SrNi2Al9 (P6/mmm)

The starting structure is Materials Project mp-1103130.

Method
VASP relaxed the atoms and the lattice in PBE, with PBE PAW potentials (Al, Ni_pv, Sr_sv), a 520 eV cutoff, Gaussian smearing of 0.1 eV and 4×4×7 k-points along the computed cell's own vectors. The spins are collinear and spin–orbit coupling is left out, so no moment has an orbital part. An atom's moment is the part within a sphere round it, so the atoms' moments needn't add up to the cell's.

Computing times, on virtual CPUs of a shared Intel Xeon server
Method | k-points | Work | Runs | Total CPU time
PBE (VASP) | 4×4×7 | 1 cell of 12 atoms, relaxed | 7 | 2.5 h
A total includes any relaxation, mostly from another method's geometry, and further runs for band edges, spin states, other properties or references, whose cells and meshes can differ.

The PBE formation energy is against the pure elements, each relaxed by the same method, and has no fitted corrections. In a test on known compounds, such values lay typically 0.05 eV per atom from measured enthalpies, and over 0.18 in one case of ten. It doesn't show whether the crystal is stable against other compounds.

Structure
The crystal is hexagonal (P6/mmm). Its 12-atom cell in fractional coordinates:
a, b, c = 7.913, 7.913, 3.935 Å; α, β, γ = 90°, 90°, 120°
Al 0.5 0 0
Al 0 0.5 0
Al 0.5 0.5 0
Al 0.2117 0.4233 0.5
Al 0.5767 0.7883 0.5
Al 0.2117 0.7883 0.5
Al 0.7883 0.5767 0.5
Al 0.7883 0.2117 0.5
Al 0.4233 0.2117 0.5
Ni 0.3333 0.6667 0
Ni 0.6667 0.3333 0
Sr 0 0 0

Spin moments in μB, in the same order of atoms:
PBE: 0.00 0.00 0.00 0.00 0.00 0.00 0.00 0.00 0.00 0.00 0.00 0.00

Results
Property | Method and value
Net spin moment of the 12-atom cell | PBE gives 0.00 μB
Formation energy | PBE gives −0.359 eV/atom
Volume | PBE gives 17.78 Å³ per atom

In PBE the state given has no atom with a moment of 0.1 μB or more, and no gap or one of under 0.1 eV. Its spins started with sizes of 1.5 μB on Ni. The crystal was first relaxed from a start with parallel spins, and two other patterns of signs were then tried at that geometry. Both ended with much the same moments as the first. An order that wasn't tried may lie lower. The relaxation kept the symmetry of the atoms and their starting spins. Any distortions of under 0.02 Å were then averaged out.